Crystal record: CaMgMn3O8 (Cm)

This crystal was modelled from Ca2Mn3O8 (C2/m) by replacing 50% of the Ca by Mg in an ordered pattern.

r2SCAN: meta-GGA DFT (VASP), gave the structure
PBEsol: plane-wave DFT (VASP), relaxed for itself
MACE-MPA-0: machine-learned potential, relaxed for itself

Computing times, on virtual CPUs of a shared server
Method | k-points | One run
r2SCAN (VASP) | 5×5×6 | not given
r2SCAN (GPAW) | 5×5×6 | 11 min on 8 CPUs
PBEsol (VASP) | 5×5×6 | not given
TPSS (VASP) | 5×5×6 | not given
MACE-MPA-0 | n/a | under 1 s on 1 CPU
One run is the wall time to compute the 13-atom cell from scratch, at fixed geometry with those k-points, plus any analysis of its bands, orbitals and charges, which differs between methods.

The formation energy's elemental references include antiferromagnetic fcc Mn. The spins were started parallel, and another order may lie lower.

data_CaMgMn3O8
_symmetry_space_group_name_H-M 'Cm'
_symmetry_Int_Tables_number 8
_cell_length_a 10.524
_cell_length_b 5.781
_cell_length_c 4.888
_cell_angle_alpha 90
_cell_angle_beta 109.13
_cell_angle_gamma 90
loop_
_atom_site_label
_atom_site_fract_x
_atom_site_fract_y
_atom_site_fract_z
O1 0.6035 0 0.9601
O2 0.3926 0 0.0695
O3 0.099 0 0.9018
O4 0.8985 0 0.0966
O5 0.3954 0.2642 0.5996
O6 0.1084 0.2128 0.3847
Mg1 0.2801 0 0.348
Ca1 0.7227 0 0.6566
Mn1 0.0003 0 0.4979
Mn2 0.4978 0.2407 0.0004

At 0 K, MACE-MPA-0 finds no imaginary vibration in a supercell of 26 atoms. Its r2SCAN energy of mixing from Ca2Mn3O8 and Mg2Mn3O8 in the C2/m structure is +20 meV/atom.

Method | Band gap (eV) | Formation energy (eV/atom) | Spin moment per atom (μB) | Volume per atom (Å³)
r2SCAN | 1.92 | −2.447 | 0.69 | 10.80
PBEsol | 0.82 | −2.200 | 0.69 | 10.69
MACE-MPA-0 | n/a | n/a | n/a | 11.37

In r2SCAN the valence edge is mainly O p and Mn d; the conduction edge is mainly Mn d. Local-orbital PBE in the program CP2K has no result, as its relaxation didn't settle in 14 steps.